Crystal record: Hf4Ru5Sn (P4/mmm)

The starting structure is a calculated one from the Alexandria database (agm006112624).

r2SCAN: meta-GGA DFT (our DFT code), gave the structure
HSE06: hybrid DFT (our DFT code), at the r2SCAN geometry
PBEsol: plane-wave DFT (our DFT code), relaxed for itself

Computing times, on virtual CPUs of a shared AMD EPYC server
Method | k-points | One run
r2SCAN (our DFT code) | 10×10×2 | 66 s on 1 CPU
r2SCAN (VASP) | 10×10×2 | not given
PBEsol (our DFT code) | 10×10×2 | 43 s on 1 CPU
mTASK (VASP) | 10×10×2 | not given
r2SCAN+SOC (our DFT code) | 10×10×2 | 92 s on 2 CPUs
HSE06 (our DFT code) | 10×10×2 | 1.8 min on 8 CPUs
HISS (our DFT code) | 10×10×2 | 60 s on 8 CPUs
One run is the wall time to compute the 10-atom cell from scratch, at fixed geometry with those k-points, plus any analysis of its bands, orbitals and charges, which differs between methods.

HSE06 tends to make a metal's bands too wide and its moments too large, so a GGA is often nearer to measurement. The density of states is a broadened average over interpolated bands, and can be 20% or more from the value at the Fermi level itself.

The crystal is tetragonal (P4/mmm). Its primitive cell in JSON:
{"lattice_angstrom": [[3.2337, 0.0, 0.0], [0.0, 3.2337, 0.0], [0.0, 0.0, 16.0157]], "species": ["Ru", "Ru", "Ru", "Ru", "Ru", "Sn", "Hf", "Hf", "Hf", "Hf"], "fractional": [[0.5, 0.5, 0.0], [0.5, 0.5, 0.2013], [0.5, 0.5, 0.7987], [0.5, 0.5, 0.4011], [0.5, 0.5, 0.5989], [0.0, 0.0, 0.5], [0.0, 0.0, 0.1006], [0.0, 0.0, 0.8994], [0.0, 0.0, 0.3025], [0.0, 0.0, 0.6975]]}

Formation energy (eV/atom): r2SCAN gives −0.736, PBEsol gives −0.656
Volume per atom (Å³): r2SCAN gives 16.75, PBEsol gives 16.45
Bulk modulus (GPa): PBEsol gives 213
Density of states at E_F (states/eV per atom): r2SCAN gives 0.20, HSE06 gives 0.12, PBEsol gives 0.23
Shear modulus (GPa): PBEsol gives 105
Debye temperature from elasticity (K): PBEsol gives 364

It has no band gap in r2SCAN, and the states at the Fermi level are mainly Ru d and Hf d. It has none in HSE06 or HISS either.

At 0 K, PBEsol finds no imaginary vibration at the zone centre.